Relaxed structures: InGaP2

In InGaP2, every Ga atom was replaced by B or Al. Each began in the structure of InGaP2, and the atoms and the lattice relaxed within its symmetry.

InGaP2 (R-3m), relaxed in AM05 (VASP):
{"group": "R-3m", "cell": {"a": 3.724, "c": 18.259}, "sites": [["Ga", "3b", 0, 0, 0.5], ["In", "3a", 0, 0, 0], ["P", "6c", 0, 0, 0.2421]]}

InGaP2 (R-3m), relaxed in PBE (SIESTA):
{"group": "R-3m", "cell": {"a": 3.809, "c": 18.693}, "sites": [["Ga", "3b", 0, 0, 0.5], ["In", "3a", 0, 0, 0], ["P", "6c", 0, 0, 0.2425]]}

InBP2 (R-3m), unstable to distortion according to a learned potential, relaxed in r2SCAN (our DFT code):
{"group": "R-3m", "cell": {"a": 3.112, "c": 22.716}, "sites": [["B", "3b", 0, 0, 0.5], ["In", "3a", 0, 0, 0], ["P", "6c", 0, 0, 0.2172]]}

InBP2 (R-3m), unstable to distortion according to a learned potential, relaxed in PBE (SIESTA):
{"group": "R-3m", "cell": {"a": 3.134, "c": 22.884}, "sites": [["B", "3b", 0, 0, 0.5], ["In", "3a", 0, 0, 0], ["P", "6c", 0, 0, 0.2172]]}

InAlP2 (R-3m), relaxed in PBEsol (our DFT code):
{"group": "R-3m", "cell": {"a": 3.716, "c": 18.185}, "sites": [["Al", "3b", 0, 0, 0.5], ["In", "3a", 0, 0, 0], ["P", "6c", 0, 0, 0.2406]]}

InAlP2 (R-3m), relaxed in AM05 (VASP):
{"group": "R-3m", "cell": {"a": 3.712, "c": 18.15}, "sites": [["Al", "3b", 0, 0, 0.5], ["In", "3a", 0, 0, 0], ["P", "6c", 0, 0, 0.2406]]}

InAlP2 (R-3m), relaxed in r2SCAN (our DFT code):
{"group": "R-3m", "cell": {"a": 3.732, "c": 18.291}, "sites": [["Al", "3b", 0, 0, 0.5], ["In", "3a", 0, 0, 0], ["P", "6c", 0, 0, 0.2408]]}

InAlP2 (R-3m), relaxed in PBE (SIESTA):
{"group": "R-3m", "cell": {"a": 3.775, "c": 18.517}, "sites": [["Al", "3b", 0, 0, 0.5], ["In", "3a", 0, 0, 0], ["P", "6c", 0, 0, 0.2397]]}

InAlP2 (R-3m), held on the lattice of InGaP2, relaxed in PBEsol (our DFT code):
{"group": "R-3m", "cell": {"a": 3.728, "c": 18.292}, "sites": [["Al", "3b", 0, 0, 0.5], ["In", "3a", 0, 0, 0], ["P", "6c", 0, 0, 0.2406]]}

InAlP2 (R-3m), held on the lattice of InGaP2, relaxed in r2SCAN (our DFT code):
{"group": "R-3m", "cell": {"a": 3.75, "c": 18.433}, "sites": [["Al", "3b", 0, 0, 0.5], ["In", "3a", 0, 0, 0], ["P", "6c", 0, 0, 0.2408]]}

InAlP2 (R-3m), held on the lattice of InGaP2, relaxed in PBE (SIESTA):
{"group": "R-3m", "cell": {"a": 3.809, "c": 18.694}, "sites": [["Al", "3b", 0, 0, 0.5], ["In", "3a", 0, 0, 0], ["P", "6c", 0, 0, 0.2395]]}
